Relaxed structures: YZn4Ga2

Films of YZn4Ga2 with (110) faces were cut to different thicknesses. Each has the bulk's composition, and bare surfaces. Indices refer to the conventional cell of the ordered crystal (Cmmm). The in-plane lattice was held at the bulk's, and all atoms relaxed.

YZn4Ga2 (Cmmm), relaxed in PBEsol (GPAW):
{"group": "Cmmm", "cell": {"a": 4.026, "b": 14.455, "c": 3.99}, "sites": [["Ga", "4j", 0, 0.4161, 0.5], ["Y", "2a", 0, 0, 0], ["Zn", "4i", 0, 0.3089, 0], ["Zn", "4j", 0, 0.1869, 0.5]]}

The (110) surface of YZn4Ga2 (Cmmm), 3.9 Å film, relaxed in r2SCAN (VASP):
7
Lattice="4.0311 0 0 0 7.4911 0 0 0 16.2216" pbc="T T F"
Ga 2.016 6.853 6.693
Zn 0 5.403 6.914
Zn 2.016 3.805 7.153
Y 0 1.068 8.111
Zn 2.016 5.822 9.069
Zn 0 4.225 9.307
Ga 2.016 2.774 9.529

The (110) surface of YZn4Ga2 (Cmmm), 3.9 Å film, relaxed in PBEsol (GPAW):
7
Lattice="3.9899 0 0 0 7.5022 0 0 0 16.2216" pbc="T T F"
Ga 1.995 6.827 6.633
Zn 0 5.273 6.873
Zn 1.995 3.685 7.125
Y 0 1.07 8.111
Zn 1.995 5.957 9.097
Zn 0 4.368 9.348
Ga 1.995 2.814 9.589

The (110) surface of YZn4Ga2 (Cmmm), 7.7 Å film, relaxed in r2SCAN (VASP):
14
Lattice="4.0311 0 0 0 7.4911 0 0 0 20.0915" pbc="T T F"
Ga 2.016 6.869 6.514
Zn 0 5.456 6.981
Zn 2.016 3.903 7.302
Y 0 1.038 8.066
Zn 2.016 6.047 8.954
Zn 0 4.215 9.291
Ga 2.016 2.721 9.567
Ga 2.016 0.483 10.525
Zn 0 6.48 10.8
Zn 2.016 4.648 11.138
Y 0 2.166 12.025
Zn 2.016 6.792 12.79
Zn 0 5.24 13.11
Ga 2.016 3.826 13.578

The (110) surface of YZn4Ga2 (Cmmm), 7.7 Å film, relaxed in PBEsol (GPAW):
14
Lattice="3.9899 0 0 0 7.5022 0 0 0 20.0915" pbc="T T F"
Ga 1.995 6.96 6.519
Zn 0 5.497 7.029
Zn 1.995 3.917 7.308
Y 0 1.041 8.112
Zn 1.995 6.053 8.949
Zn 0 4.236 9.301
Ga 1.995 2.727 9.564
Ga 1.995 0.482 10.527
Zn 0 6.475 10.79
Zn 1.995 4.658 11.142
Y 0 2.168 11.98
Zn 1.995 6.794 12.784
Zn 0 5.214 13.062
Ga 1.995 3.751 13.573

The (110) surface of YZn4Ga2 (Cmmm), 11.6 Å film, relaxed in r2SCAN (VASP):
21
Lattice="4.0311 0 0 0 7.4911 0 0 0 23.9615" pbc="T T F"
Ga 2.016 6.775 6.492
Zn 0 5.328 6.863
Zn 2.016 3.842 7.221
Y 0 0.975 8.04
Zn 2.016 5.957 8.933
Zn 0 4.231 9.263
Ga 2.016 2.764 9.538
Ga 2.016 0.472 10.375
Zn 0 6.456 10.818
Zn 2.016 4.676 11.237
Y 0 2.136 11.981
Zn 2.016 7.087 12.724
Zn 0 5.307 13.143
Ga 2.016 3.8 13.586
Ga 2.016 1.508 14.423
Zn 0 0.041 14.699
Zn 2.016 5.806 15.029
Y 0 3.298 15.921
Zn 2.016 0.43 16.741
Zn 0 6.435 17.099
Ga 2.016 4.988 17.469

The (110) surface of YZn4Ga2 (Cmmm), 11.6 Å film, relaxed in PBEsol (GPAW):
21
Lattice="3.9899 0 0 0 7.5022 0 0 0 23.9615" pbc="T T F"
Ga 1.995 6.863 6.493
Zn 0 5.364 6.943
Zn 1.995 3.832 7.211
Y 0 0.991 8.088
Zn 1.995 5.977 8.923
Zn 0 4.266 9.322
Ga 1.995 2.778 9.546
Ga 1.995 0.482 10.391
Zn 0 6.47 10.826
Zn 1.995 4.699 11.235
Y 0 2.139 11.981
Zn 1.995 7.082 12.726
Zn 0 5.311 13.136
Ga 1.995 3.796 13.57
Ga 1.995 1.501 14.415
Zn 0 0.012 14.639
Zn 1.995 5.803 15.039
Y 0 3.288 15.874
Zn 1.995 0.447 16.75
Zn 0 6.416 17.018
Ga 1.995 4.918 17.468
